Relaxed structures: WP

Films of WP with (11-20) faces were cut to different thicknesses. Each has the bulk's composition, and bare surfaces. The in-plane lattice was held at the bulk's, and all atoms relaxed.

The (11-20) surface of WP (P-6m2), 6.4 Å film, relaxed in PBEsol (GPAW):
8
Lattice="5.5693 0 0 0 3.1933 0 0 0 17.8232" pbc="T T F"
P 0.855 1.597 6.321
W 2.647 0 6.814
W 0.105 0 8.098
P 3.819 1.597 8.107
W 2.889 0 9.725
P 1.034 1.597 9.716
W 5.432 0 11.009
P 3.639 1.597 11.502

The (11-20) surface of WP (P-6m2), 8.0 Å film, relaxed in PBEsol (GPAW):
10
Lattice="5.5693 0 0 0 3.1933 0 0 0 19.4309" pbc="T T F"
P 0.82 1.597 6.317
W 2.61 0 6.79
W 0.09 0 8.132
P 3.807 1.597 8.083
W 2.892 0 9.715
P 1.021 1.597 9.715
W 0.09 0 11.298
P 3.807 1.597 11.348
W 2.61 0 12.641
P 0.82 1.597 13.114

The (11-20) surface of WP (P-6m2), 9.6 Å film, relaxed in PBEsol (GPAW):
12
Lattice="5.5693 0 0 0 3.1933 0 0 0 21.0386" pbc="T T F"
P 0.808 1.597 6.281
W 2.611 0 6.807
W 0.078 0 8.075
P 3.791 1.597 8.094
W 2.861 0 9.741
P 0.99 1.597 9.686
W 0.076 0 11.297
P 3.774 1.597 11.353
P 1.007 1.597 12.945
W 2.863 0 12.964
W 5.395 0 14.232
P 3.593 1.597 14.757

The (11-20) surface of WP (P-6m2), 11.3 Å film, relaxed in PBEsol (GPAW):
14
Lattice="5.5693 0 0 0 3.1933 0 0 0 22.6463" pbc="T T F"
P 0.787 1.597 6.301
W 2.596 0 6.808
W 0.075 0 8.107
P 3.793 1.597 8.074
W 2.846 0 9.7
P 0.989 1.597 9.707
W 0.064 0 11.323
P 3.756 1.597 11.323
W 2.846 0 12.946
P 0.989 1.597 12.939
W 0.075 0 14.54
P 3.793 1.597 14.572
W 2.596 0 15.839
P 0.787 1.597 16.346
